Crystal record: TaIr3 (I4/mmm)

This crystal was built from TaIr3 (Pm-3m) by relaxing it anew from a structure of space group I4/mmm.

How was it computed?
We optimised the atoms and lattice with plane-wave r2SCAN in our DFT code, keeping the symmetry. For comparison we relaxed it with the hybrid HSE06 (our DFT code) and PBEsol (our DFT code).

Computing times, on virtual CPUs of a shared AMD EPYC server
Method | k-points | One run
r2SCAN (our DFT code) | 10×10×10 | 85 s on 1 CPU
r2SCAN (VASP) | 10×10×10 | not given
PBEsol (our DFT code) | 10×10×10 | 53 s on 1 CPU
OFR2 (VASP) | 10×10×10 | not given
r2SCAN+D3(BJ) (our DFT code) | 10×10×10 | 46 s on 1 CPU
HSE06 (our DFT code) | 10×10×10 | 57 s on 16 CPUs
RPA@r2SCAN (VASP) | n/a | not given
One run is the wall time to compute the 8-atom cell from scratch, at fixed geometry with those k-points, plus any analysis of its bands, orbitals and charges, which differs between methods. The RPA's time for a cell covers about twenty starts of its program, on the primitive cell and several k-meshes, which count as one run.

HSE06 tends to make a metal's bands too wide and its moments too large, so a GGA is often nearer to measurement. The density of states is a broadened average over interpolated bands, and can be 20% or more from the value at the Fermi level itself.

Where are the atoms?
data_TaIr3
_symmetry_space_group_name_H-M 'I4/mmm'
_symmetry_Int_Tables_number 139
_cell_length_a 3.902
_cell_length_b 3.902
_cell_length_c 15.616
_cell_angle_alpha 90
_cell_angle_beta 90
_cell_angle_gamma 90
loop_
_atom_site_label
_atom_site_fract_x
_atom_site_fract_y
_atom_site_fract_z
Ta1 0 0 0.1262
Ir1 0 0.5 0
Ir2 0 0.5 0.25
Ir3 0 0 0.3765

What does the calculation predict?
Property | r2SCAN | HSE06 | PBEsol
Formation energy (eV/atom) | −0.664 | −0.771 | −0.613
Volume per atom (Å³) | 14.86 | 14.70 | 14.69
Bulk modulus (GPa) | 346 | n/a | 352
Density of states at E_F (states/eV per atom) | 0.51 | 0.41 | 0.55
Shear modulus (GPa) | 210 | n/a | 213
Debye temperature from elasticity (K) | 423 | n/a | 426

It has no band gap in r2SCAN, and the states at the Fermi level are mainly Ir d. It has none in HSE06 either.

What is known of its stability?
At 0 K, PBEsol finds no imaginary vibration at the zone centre. In r2SCAN another structure, of space group Pm-3m, lies 79 meV/atom lower. The RPA's numerical error is about 5 meV per atom in a crystal with a clear gap and 15 in one without, or at times three times that, so it doesn't resolve smaller differences. Between two structures, the frozen 4f shell of Ta can add up to 5 meV per atom for each 1% by which their volumes differ. In RPA@r2SCAN (VASP), at the r2SCAN geometry, this crystal's formation energy from the elements is −0.662 eV/atom, and another structure, of space group Pm-3m, lies 68 meV/atom lower.